Monoclinic LuScSi2O7 from first principles

LuScSi2O7 was derived from LuScSi2O7 (C2; itself made from Lu2Si2O7 by substitution) by rearranging the Sc and Lu atoms into a pattern of space group C2.

The geometry is from r2SCAN (VASP, 520 eV cutoff) under symmetry constraints. Single-point runs followed with the hybrid HSE06 (VASP). Values from PBEsol (VASP) follow a separate relaxation.

Computing times, on virtual CPUs of a shared Intel Xeon server
Method | k-points | One run
r2SCAN (VASP) | 3×3×3 | not given
r2SCAN (GPAW) | 3×3×3 | 46 min on 8 CPUs
PBEsol (VASP) | 3×3×3 | not given
mBJ (VASP) | 3×3×3 | not given
HSE06 (VASP) | 2×2×2 | not given
One run is the wall time to compute the 22-atom cell from scratch, at fixed geometry with those k-points, plus any analysis of its bands, orbitals and charges, which differs between methods.

data_LuScSi2O7
_symmetry_space_group_name_H-M 'C2/m'
_symmetry_Int_Tables_number 12
_cell_length_a 10.326
_cell_length_b 8.653
_cell_length_c 6.656
_cell_angle_alpha 90
_cell_angle_beta 116.95
_cell_angle_gamma 90
loop_
_atom_site_label
_atom_site_fract_x
_atom_site_fract_y
_atom_site_fract_z
O1 0.3906 0.3448 0.1422
O2 0.1094 0.3454 0.3861
O3 0.2361 0 0.2338
O4 0.6414 0 0.0329
O5 0.1397 0 0.5244
Si1 0.2919 0 0.505
Si2 0.7965 0 0.0283
Sc1 0 0.1889 0.5
Lu1 0 0.3035 0

Band gap (eV): r2SCAN gives 5.17, HSE06 gives 6.61, PBEsol gives 4.62
Formation energy (eV/atom): r2SCAN gives −3.498, PBEsol gives −3.286
Volume per atom (Å³): r2SCAN gives 12.05, PBEsol gives 11.99
Harmonic-mean electron mass (m_e): r2SCAN gives 2.289, PBEsol gives 2.189
Harmonic-mean hole mass (m_e): PBEsol gives 3.23

In r2SCAN the gap is nearly direct in this ordered cell; the valence edge is mainly O p; the conduction edge is mainly Sc d. mBJ in the program VASP disagrees on the harmonic-mean electron mass, giving 4.243 m_e.

At 0 K, the machine-learned potential SevenNet-0 finds no imaginary vibration at the zone centre.